Orthorhombic TmV2Sn2 from first principles

The starting structure is that of Fe2HfSi2 (Pbcm), with Hf replaced by Tm, Fe replaced by V, and Si replaced by Sn.

VASP relaxed the atoms and the lattice in PBE, with PBE PAW potentials (V_pv, Sn_d, Tm_3), a 520 eV cutoff, Gaussian smearing of 0.1 eV and 3×4×5 k-points along the computed cell's own vectors. The spins are collinear and spin–orbit coupling is left out, so no moment has an orbital part. An atom's moment is the part within a sphere round it, so the atoms' moments needn't add up to the cell's. In a test, such moments on V to Ni lay typically 0.2 to 0.4 μB from measured ordered moments. In a test, a search of spin orders like the one below ended with antiparallel spins for three in four known antiferromagnets, and with parallel ones for seven in eight ferromagnets.

Computing times, on virtual CPUs of a shared Intel Xeon server
Method | k-points | Work | Runs | Total CPU time
PBE (VASP) | 3×4×5 | 1 cell of 20 atoms, relaxed | 12 | 17 h
A total includes any relaxation, mostly from another method's geometry, and further runs for band edges, spin states, other properties or references, whose cells and meshes can differ.

The 4f electrons of Tm are frozen in the core, as in Tm³⁺, so no computed moment includes theirs. By Hund's rules the free ion has 7 μB, from spin and orbit together, and a crystal's field can lower that. The PBE formation energy is against the pure elements, each relaxed by the same method, and has no fitted corrections. In a test on known compounds, such values lay typically 0.05 eV per atom from measured enthalpies, and over 0.18 in one case of ten. It doesn't show whether the crystal is stable against other compounds.

Net spin moment of the 20-atom cell, without the 4f electrons of Tm: PBE gives 0.00 μB
Formation energy: PBE gives −0.098 eV/atom
Volume: PBE gives 20.83 Å³ per atom

In PBE the state given has antiparallel spins that cancel, and no gap or one of under 0.1 eV. Its spins started with sizes of 2.5 μB on V. The crystal was first relaxed from a start with parallel spins, and two other patterns of signs were then tried at that geometry. The lower lay 25 meV per atom of V below the first state, so it was relaxed in its turn and is the one given. The first had no atom with a moment of 0.1 μB or more, with a net moment of 0.00 μB for this cell. An order that wasn't tried may lie lower. The relaxation kept the symmetry of the atoms and their starting spins. Any distortions of under 0.02 Å were then averaged out.

The crystal is orthorhombic (Pbcm). Its 20-atom cell in POSCAR format:
TmV2Sn2
1.0
9.1466 0 0
0 7.7261 0
0 0 5.8944
V Sn Tm
8 8 4
Direct
0.8403 0.4868 0.75
0.1597 0.5132 0.25
0.1597 0.9868 0.75
0.8403 0.0132 0.25
0.3321 0.75 0
0.6679 0.25 0.5
0.6679 0.25 0
0.3321 0.75 0.5
0.5621 0.5707 0.75
0.4379 0.4293 0.25
0.4379 0.0707 0.75
0.5621 0.9293 0.25
0.0154 0.75 0
0.9846 0.25 0.5
0.9846 0.25 0
0.0154 0.75 0.5
0.7512 0.9118 0.75
0.2488 0.0882 0.25
0.2488 0.4118 0.75
0.7512 0.5882 0.25

Spin moments in μB, without the 4f electrons of Tm, in the same order of atoms:
PBE: 1.62 −1.62 −1.62 1.62 1.40 −1.40 −1.40 1.40 −0.02 0.02 0.02 −0.02 −0.01 0.01 0.01 −0.01 −0.03 0.03 0.03 −0.03